Relaxed structures: CaAuZn3

In CaAuZn3, one Au atom in 6 was replaced by Cd or In. All runs used one cell of 30 atoms, in which the atoms and the lattice relaxed.

CaAuZn3 (C2/c), relaxed in r2SCAN:
{"group": "C2/c", "cell": {"a": 5.824, "b": 11.358, "c": 5.805, "beta": 90.62}, "sites": [["Au", "4e", 0, 0.3601, 0.25], ["Ca", "4e", 0, 0.252, 0.75], ["Zn", "4e", 0, 0.136, 0.25], ["Zn", "8f", 0.2414, 0.0012, 0.0002]]}

CaAuZn3 (C2/c), relaxed in PBEsol:
{"group": "C2/c", "cell": {"a": 5.748, "b": 11.401, "c": 5.737, "beta": 90.66}, "sites": [["Au", "4e", 0, 0.3584, 0.25], ["Ca", "4e", 0, 0.2511, 0.75], ["Zn", "4e", 0, 0.1365, 0.25], ["Zn", "8f", 0.2434, 0.0013, 0.0002]]}

CaAuZn3 (C2/c), relaxed in r2SCAN+D3(BJ)-ATM:
{"group": "C2/c", "cell": {"a": 5.783, "b": 11.347, "c": 5.769, "beta": 90.61}, "sites": [["Au", "4e", 0, 0.3595, 0.25], ["Ca", "4e", 0, 0.2519, 0.75], ["Zn", "4e", 0, 0.136, 0.25], ["Zn", "8f", 0.2416, 0.0012, 0.0002]]}

Cd substituting for Au in CaAuZn3 (C2/c), 1 in 6, relaxed in r2SCAN:
30
Lattice="5.8058 0 5.7679 -2.9797 -5.6857 5.8453 2.9797 -5.6857 -5.8453" pbc="T T T"
Zn 1.556 -5.709 -2.938
Zn 4.316 -5.712 -2.9
Zn 2.95 -4.133 -1.485
Zn 7.38 -5.653 -0.071
Zn 1.524 -5.656 -0.017
Zn 4.343 -5.71 -0.036
Cd 2.916 -9.844 1.429
Ca 5.89 -8.465 1.403
Zn 2.916 -7.212 1.429
Au 5.845 -4.108 1.405
Ca 2.916 -2.807 1.429
Zn -0.001 -1.552 1.431
Ca -0.059 -8.465 1.456
Au -0.013 -4.108 1.453
Zn 1.489 -5.71 2.894
Zn 4.308 -5.656 2.875
Zn 5.819 -9.776 4.313
Au -0.041 -7.281 4.349
Au 5.819 -7.241 4.313
Zn 2.881 -4.133 4.343
Ca 5.819 -2.895 4.313
Ca -0.037 -2.834 4.309
Ca 2.889 -8.52 4.395
Au 2.893 -1.595 4.354
Zn -1.625 -5.742 5.762
Zn 1.515 -5.712 5.758
Zn 4.275 -5.709 5.796
Zn 2.853 -7.238 7.272
Zn 4.258 -5.653 8.697
Zn 1.497 -5.742 8.787

Cd substituting for Au in CaAuZn3 (C2/c), 1 in 6, relaxed in PBEsol:
30
Lattice="5.716 0 5.6901 -2.9484 -5.7073 5.7814 2.9484 -5.7073 -5.7814" pbc="T T T"
Zn 1.524 -5.736 -2.908
Zn 4.288 -5.733 -2.884
Zn 2.918 -4.151 -1.481
Zn 7.261 -5.667 -0.081
Zn 1.491 -5.671 -0.024
Zn 4.298 -5.736 -0.045
Cd 2.873 -9.845 1.407
Ca -0.063 -8.507 1.436
Ca 5.809 -8.507 1.379
Zn 2.873 -7.241 1.407
Au -0.012 -4.099 1.434
Au 5.758 -4.099 1.38
Ca 2.873 -2.834 1.407
Zn -0.006 -1.56 1.409
Zn 4.255 -5.671 2.838
Zn 1.448 -5.736 2.859
Zn 5.731 -9.817 4.252
Ca 2.841 -8.536 4.339
Au -0.051 -7.334 4.296
Au 5.731 -7.295 4.252
Zn 2.828 -4.151 4.296
Ca 5.731 -2.9 4.252
Ca -0.044 -2.828 4.257
Au 2.849 -1.627 4.3
Zn -1.59 -5.768 5.702
Zn 1.458 -5.733 5.698
Zn 4.222 -5.736 5.723
Zn 2.803 -7.268 7.187
Zn 4.201 -5.667 8.586
Zn 1.439 -5.768 8.676

In substituting for Au in CaAuZn3 (C2/c), 1 in 6, relaxed in r2SCAN:
30
Lattice="5.9506 0 5.8978 -2.919 -5.6197 5.8415 2.919 -5.6197 -5.8415" pbc="T T T"
Zn 1.55 -5.61 -2.936
Zn 4.285 -5.693 -2.834
Zn 2.947 -4.082 -1.439
Zn 1.547 -5.63 0.021
Zn 4.377 -5.61 0.021
Zn 7.475 -5.625 0.035
Zn 0.027 -1.539 1.436
In 2.966 -9.766 1.484
Ca -0.037 -8.358 1.461
Ca 5.969 -8.358 1.507
Zn 2.966 -7.121 1.484
Au 0 -4.089 1.463
Au 5.932 -4.089 1.505
Ca 2.966 -2.761 1.484
Zn 1.554 -5.61 2.947
Zn 4.385 -5.63 2.947
Ca 0.03 -2.81 4.328
Zn 5.941 -9.642 4.433
Au 0.018 -7.175 4.377
Au 5.941 -7.117 4.433
Zn 2.985 -4.082 4.407
Ca 5.941 -2.859 4.433
Au 2.995 -1.555 4.432
Ca 2.982 -8.43 4.481
Zn 1.647 -5.693 5.802
Zn -1.572 -5.631 5.763
Zn 4.382 -5.61 5.903
Zn 2.985 -7.159 7.373
Zn 4.408 -5.625 8.83
Zn 1.666 -5.631 8.887

In substituting for Au in CaAuZn3 (C2/c), 1 in 6, relaxed in PBEsol:
30
Lattice="5.8577 0 5.8352 -2.8505 -5.6731 5.7564 2.8505 -5.6731 -5.7564" pbc="T T T"
Zn 1.492 -5.66 -2.896
Zn 4.232 -5.762 -2.797
Zn 2.902 -4.124 -1.431
Zn 1.505 -5.687 0.012
Zn 4.32 -5.653 0.032
Zn 7.311 -5.681 0.059
Ca -0.04 -8.447 1.435
Au 0.011 -4.09 1.437
Zn 0.03 -1.553 1.408
In 2.916 -9.807 1.472
Ca 5.871 -8.447 1.509
Zn 2.916 -7.184 1.472
Au 5.821 -4.09 1.506
Ca 2.916 -2.81 1.472
Zn 1.512 -5.653 2.911
Zn 4.327 -5.687 2.931
Au 0.03 -7.282 4.313
Ca 0.038 -2.814 4.267
Zn 5.845 -9.745 4.39
Ca 2.943 -8.487 4.433
Au 5.845 -7.227 4.39
Zn 2.93 -4.124 4.375
Ca 5.845 -2.875 4.39
Au 2.951 -1.609 4.387
Zn 1.6 -5.762 5.741
Zn -1.496 -5.683 5.685
Zn 4.34 -5.66 5.84
Zn 2.951 -7.226 7.292
Zn 4.378 -5.681 8.72
Zn 1.626 -5.683 8.772

In substituting for Au in CaAuZn3 (C2/c), 1 in 6, relaxed in r2SCAN+D3(BJ)-ATM:
30
Lattice="5.908 0 5.8621 -2.8931 -5.6178 5.801 2.8931 -5.6178 -5.801" pbc="T T T"
Zn 1.533 -5.608 -2.918
Zn 4.26 -5.692 -2.819
Zn 2.926 -4.084 -1.434
Zn 1.536 -5.629 0.019
Zn 4.345 -5.606 0.024
Zn 7.413 -5.624 0.04
Ca -0.036 -8.359 1.449
Zn 0.028 -1.537 1.424
In 2.944 -9.747 1.476
Ca 5.924 -8.359 1.502
Zn 2.944 -7.12 1.476
Au 0.004 -4.077 1.452
Au 5.884 -4.077 1.499
Ca 2.944 -2.764 1.476
Zn 1.543 -5.606 2.927
Zn 4.352 -5.629 2.933
Au 0.02 -7.183 4.347
Ca 0.032 -2.805 4.3
Zn 5.898 -9.643 4.407
Au 5.898 -7.125 4.407
Zn 2.962 -4.084 4.385
Ca 5.898 -2.857 4.407
Au 2.974 -1.565 4.406
Ca 2.963 -8.423 4.452
Zn -1.548 -5.626 5.728
Zn 1.628 -5.692 5.771
Zn 4.355 -5.608 5.87
Zn 2.967 -7.155 7.328
Zn 1.65 -5.626 8.826
Zn 4.382 -5.624 8.774
